Relaxed structures: HfZrCrMo3

In HfZrCrMo3, every Hf atom was replaced by Ti or Ta. Each began in the structure of HfZrCrMo3, and the atoms and the lattice relaxed within its symmetry.

HfZrCrMo3 (R3m), relaxed in AM05 (VASP):
{"group": "R3m", "cell": {"a": 5.261, "c": 12.613}, "sites": [["Cr", "3a", 0, 0, 0.375], ["Hf", "3a", 0, 0, 0.0006], ["Mo", "9b", 0.0001, 0.5, 0.875], ["Zr", "3a", 0, 0, 0.7492]]}

HfZrCrMo3 (R3m), relaxed in r2SCAN+rVV10 (our DFT code):
{"group": "R3m", "cell": {"a": 5.301, "c": 12.684}, "sites": [["Cr", "3a", 0, 0, 0.625], ["Hf", "3a", 0, 0, 0.9993], ["Mo", "9b", 0.1667, 0.3334, 0.4583], ["Zr", "3a", 0, 0, 0.2508]]}

HfZrCrMo3 (R3m), relaxed in MS-PBEl (VASP):
{"group": "R3m", "cell": {"a": 5.318, "c": 12.622}, "sites": [["Cr", "3a", 0, 0, 0.375], ["Hf", "3a", 0, 0, 0.0008], ["Mo", "9b", 0.0001, 0.5001, 0.875], ["Zr", "3a", 0, 0, 0.7492]]}

HfZrCrMo3 (R3m), relaxed in HISS (our DFT code):
{"group": "R3m", "cell": {"a": 5.345, "c": 12.425}, "sites": [["Cr", "3a", 0, 0, 0.3751], ["Hf", "3a", 0, 0, 0.0007], ["Mo", "9b", 0.0001, 0.5, 0.875], ["Zr", "3a", 0, 0, 0.7491]]}

HfZrCrMo3 (R3m), relaxed in HSE06 (our DFT code):
{"group": "R3m", "cell": {"a": 5.325, "c": 12.546}, "sites": [["Cr", "3a", 0, 0, 0.625], ["Hf", "3a", 0, 0, 0.9993], ["Mo", "9b", 0.1667, 0.3334, 0.4583], ["Zr", "3a", 0, 0, 0.2509]]}

TiZrCrMo3 (R3m), relaxed in PBEsol (our DFT code):
{"group": "R3m", "cell": {"a": 5.225, "c": 12.422}, "sites": [["Cr", "3a", 0, 0, 0.3751], ["Mo", "9b", 0.0006, 0.5003, 0.8749], ["Ti", "3a", 0, 0, 0.0008], ["Zr", "3a", 0, 0, 0.7494]]}

TiZrCrMo3 (R3m), relaxed in r2SCAN+rVV10 (our DFT code):
{"group": "R3m", "cell": {"a": 5.256, "c": 12.465}, "sites": [["Cr", "3a", 0, 0, 0.3751], ["Mo", "9b", 0.0006, 0.5003, 0.8749], ["Ti", "3a", 0, 0, 0.0008], ["Zr", "3a", 0, 0, 0.7493]]}

TiZrCrMo3 (R3m), relaxed in MS-PBEl (VASP):
{"group": "R3m", "cell": {"a": 5.276, "c": 12.434}, "sites": [["Cr", "3a", 0, 0, 0.6248], ["Mo", "9b", 0.167, 0.3339, 0.4584], ["Ti", "3a", 0, 0, 0.9993], ["Zr", "3a", 0, 0, 0.2506]]}

TiZrCrMo3 (R3m), relaxed in HISS (our DFT code):
{"group": "R3m", "cell": {"a": 5.288, "c": 12.194}, "sites": [["Cr", "3a", 0, 0, 0.3752], ["Mo", "9b", 0.0007, 0.5003, 0.8746], ["Ti", "3a", 0, 0, 0.001], ["Zr", "3a", 0, 0, 0.7498]]}

TiZrCrMo3 (R3m), relaxed in HSE06 (our DFT code):
{"group": "R3m", "cell": {"a": 5.271, "c": 12.317}, "sites": [["Cr", "3a", 0, 0, 0.3751], ["Mo", "9b", 0.0006, 0.5003, 0.8748], ["Ti", "3a", 0, 0, 0.0009], ["Zr", "3a", 0, 0, 0.7496]]}

TaZrCrMo3 (R3m), relaxed in PBEsol (our DFT code):
{"group": "R3m", "cell": {"a": 5.225, "c": 12.504}, "sites": [["Cr", "3a", 0, 0, 0.3749], ["Mo", "9b", 0.0007, 0.5004, 0.875], ["Ta", "3a", 0, 0, 0.0007], ["Zr", "3a", 0, 0, 0.7493]]}

TaZrCrMo3 (R3m), relaxed in AM05 (VASP):
{"group": "R3m", "cell": {"a": 5.217, "c": 12.482}, "sites": [["Cr", "3a", 0, 0, 0.3749], ["Mo", "9b", 0.0008, 0.5004, 0.875], ["Ta", "3a", 0, 0, 0.0007], ["Zr", "3a", 0, 0, 0.7493]]}

TaZrCrMo3 (R3m), relaxed in r2SCAN+rVV10 (our DFT code):
{"group": "R3m", "cell": {"a": 5.253, "c": 12.541}, "sites": [["Cr", "3a", 0, 0, 0.3749], ["Mo", "9b", 0.0007, 0.5004, 0.875], ["Ta", "3a", 0, 0, 0.0008], ["Zr", "3a", 0, 0, 0.7493]]}

TaZrCrMo3 (R3m), relaxed in MS-PBEl (VASP):
{"group": "R3m", "cell": {"a": 5.277, "c": 12.459}, "sites": [["Cr", "3a", 0, 0, 0.6252], ["Mo", "9b", 0.1671, 0.3342, 0.4584], ["Ta", "3a", 0, 0, 0.999], ["Zr", "3a", 0, 0, 0.2507]]}

TaZrCrMo3 (R3m), relaxed in HISS (our DFT code):
{"group": "R3m", "cell": {"a": 5.285, "c": 12.31}, "sites": [["Cr", "3a", 0, 0, 0.375], ["Mo", "9b", 0.0006, 0.5003, 0.8747], ["Ta", "3a", 0, 0, 0.0014], ["Zr", "3a", 0, 0, 0.7494]]}

TaZrCrMo3 (R3m), relaxed in HSE06 (our DFT code):
{"group": "R3m", "cell": {"a": 5.271, "c": 12.414}, "sites": [["Cr", "3a", 0, 0, 0.375], ["Mo", "9b", 0.0007, 0.5003, 0.8749], ["Ta", "3a", 0, 0, 0.0013], ["Zr", "3a", 0, 0, 0.7492]]}

TaZrCrMo3 (R3m), held on the lattice of HfZrCrMo3, relaxed in r2SCAN (our DFT code):
{"group": "R3m", "cell": {"a": 5.314, "c": 12.722}, "sites": [["Cr", "3a", 0, 0, 0.3749], ["Mo", "9b", 0.0008, 0.5004, 0.875], ["Ta", "3a", 0, 0, 0.0007], ["Zr", "3a", 0, 0, 0.7493]]}

TaZrCrMo3 (R3m), held on the lattice of HfZrCrMo3, relaxed in PBEsol (our DFT code):
{"group": "R3m", "cell": {"a": 5.269, "c": 12.641}, "sites": [["Cr", "3a", 0, 0, 0.3749], ["Mo", "9b", 0.0008, 0.5004, 0.875], ["Ta", "3a", 0, 0, 0.0007], ["Zr", "3a", 0, 0, 0.7493]]}

TaZrCrMo3 (R3m), held on the lattice of HfZrCrMo3, relaxed in r2SCAN+rVV10 (our DFT code):
{"group": "R3m", "cell": {"a": 5.301, "c": 12.684}, "sites": [["Cr", "3a", 0, 0, 0.3749], ["Mo", "9b", 0.0008, 0.5004, 0.875], ["Ta", "3a", 0, 0, 0.0008], ["Zr", "3a", 0, 0, 0.7493]]}

TaZrCrMo3 (R3m), held on the lattice of HfZrCrMo3, relaxed in MS-PBEl (VASP):
{"group": "R3m", "cell": {"a": 5.318, "c": 12.622}, "sites": [["Cr", "3a", 0, 0, 0.3748], ["Mo", "9b", 0.0009, 0.5005, 0.875], ["Ta", "3a", 0, 0, 0.001], ["Zr", "3a", 0, 0, 0.7493]]}

TaZrCrMo3 (R3m), held on the lattice of HfZrCrMo3, relaxed in HISS (our DFT code):
{"group": "R3m", "cell": {"a": 5.345, "c": 12.427}, "sites": [["Cr", "3a", 0, 0, 0.375], ["Mo", "9b", 0.0007, 0.5003, 0.8747], ["Ta", "3a", 0, 0, 0.0015], ["Zr", "3a", 0, 0, 0.7494]]}

TaZrCrMo3 (R3m), held on the lattice of HfZrCrMo3, relaxed in HSE06 (our DFT code):
{"group": "R3m", "cell": {"a": 5.325, "c": 12.547}, "sites": [["Cr", "3a", 0, 0, 0.375], ["Mo", "9b", 0.0007, 0.5004, 0.8748], ["Ta", "3a", 0, 0, 0.0013], ["Zr", "3a", 0, 0, 0.7492]]}
